Relaxed structures: W3MoS8

The amount of P in W3MoS8 was varied, by putting it in place of one S atom (site 2 of 4) in cells of 24 and 12 atoms. In each cell the atoms and the lattice relaxed.

W3MoS8 (Pmm2), relaxed in r2SCAN+D3(BJ) (VASP):
{"group": "Pmm2", "cell": {"a": 3.169, "b": 12.375, "c": 5.49}, "sites": [["Mo", "1a", 0, 0, 0.1679], ["S", "2g", 0, 0.1257, 0.8331], ["S", "2g", 0, 0.3739, 0.1665], ["S", "2h", 0.5, 0.1259, 0.334], ["S", "2h", 0.5, 0.3739, 0.6665], ["W", "1b", 0, 0.5, 0.8332], ["W", "1c", 0.5, 0, 0.6657], ["W", "1d", 0.5, 0.5, 0.3332]]}

P substituting for S (site 2 of 4) in W3MoS8 (Pmm2), 6.25% P, relaxed in r2SCAN+D3(BJ) (VASP):
24
Lattice="-6.3659 0 0 3.1829 -0.0002 5.5102 0 12.1844 -0.0005" pbc="T T T"
S -3.183 4.558 0.921
S 0 4.562 0.919
S -3.183 7.669 0.911
S 0 7.668 0.919
Mo -3.183 12.163 0.917
Mo 0 12.153 0.921
S -4.789 1.525 1.83
S -1.577 1.525 1.83
W -4.773 6.118 1.837
W -1.592 6.118 1.837
S -4.771 10.619 1.84
S -1.595 10.619 1.84
S -1.594 4.558 3.672
S 1.594 4.558 3.672
S -1.585 7.669 3.678
S 1.585 7.669 3.678
W -1.586 12.162 3.67
W 1.586 12.162 3.67
S -3.183 1.522 4.605
S 0 1.53 4.59
W -3.183 6.118 4.591
W 0 6.11 4.592
S -3.183 10.622 4.582
P 0 10.605 4.592

P substituting for S (site 2 of 4) in W3MoS8 (Pmm2), 6.25% P, relaxed in rev-vdW-DF2 (VASP):
24
Lattice="-6.3663 0 0 3.1831 -0.0001 5.5108 0 12.1762 -0.0001" pbc="T T T"
S -3.183 4.539 0.922
S 0 4.544 0.919
S -3.183 7.684 0.91
S 0 7.683 0.919
Mo 0 12.143 0.921
Mo -3.183 12.153 0.92
S -4.789 1.539 1.83
S -1.577 1.539 1.83
W -4.774 6.117 1.837
W -1.593 6.117 1.837
S -4.771 10.594 1.839
S -1.595 10.594 1.839
S -1.594 4.539 3.673
S 1.594 4.539 3.673
S -1.584 7.684 3.678
S 1.584 7.684 3.678
W -1.588 12.151 3.671
W 1.588 12.151 3.671
S -3.183 1.537 4.607
S 0 1.542 4.592
W -3.183 6.116 4.591
W 0 6.108 4.593
S -3.183 10.596 4.585
P 0 10.571 4.594

P substituting for S (site 2 of 4) in W3MoS8 (Pmm2), 12.5% P, relaxed in r2SCAN+D3(BJ) (VASP):
12
Lattice="-3.1877 0 0 0 -0.0023 -5.5098 0 -12.1559 -0.0053" pbc="T T T"
S 0 -7.602 -4.591
S 0 -4.495 -4.604
Mo 0 -0.037 -4.599
S -1.594 -10.638 -3.686
W -1.594 -6.042 -3.676
S -1.594 -1.569 -3.672
S -1.594 -7.605 -1.842
S -1.594 -4.494 -1.833
W -1.594 -0.035 -1.827
S 0 -10.629 -0.914
W 0 -6.051 -0.923
P 0 -1.597 -0.919

P substituting for S (site 2 of 4) in W3MoS8 (Pmm2), 12.5% P, relaxed in rev-vdW-DF2 (VASP):
12
Lattice="-3.1868 0 0 0 -0.0012 -5.5091 0 -12.15 -0.0027" pbc="T T T"
S 0 -7.612 -4.589
S 0 -4.47 -4.602
Mo 0 -0.038 -4.597
S -1.593 -10.616 -3.685
W -1.593 -6.035 -3.674
S -1.593 -1.585 -3.672
S -1.593 -7.616 -1.841
S -1.593 -4.47 -1.83
W -1.593 -0.035 -1.828
S 0 -10.61 -0.911
W 0 -6.045 -0.921
P 0 -1.625 -0.917
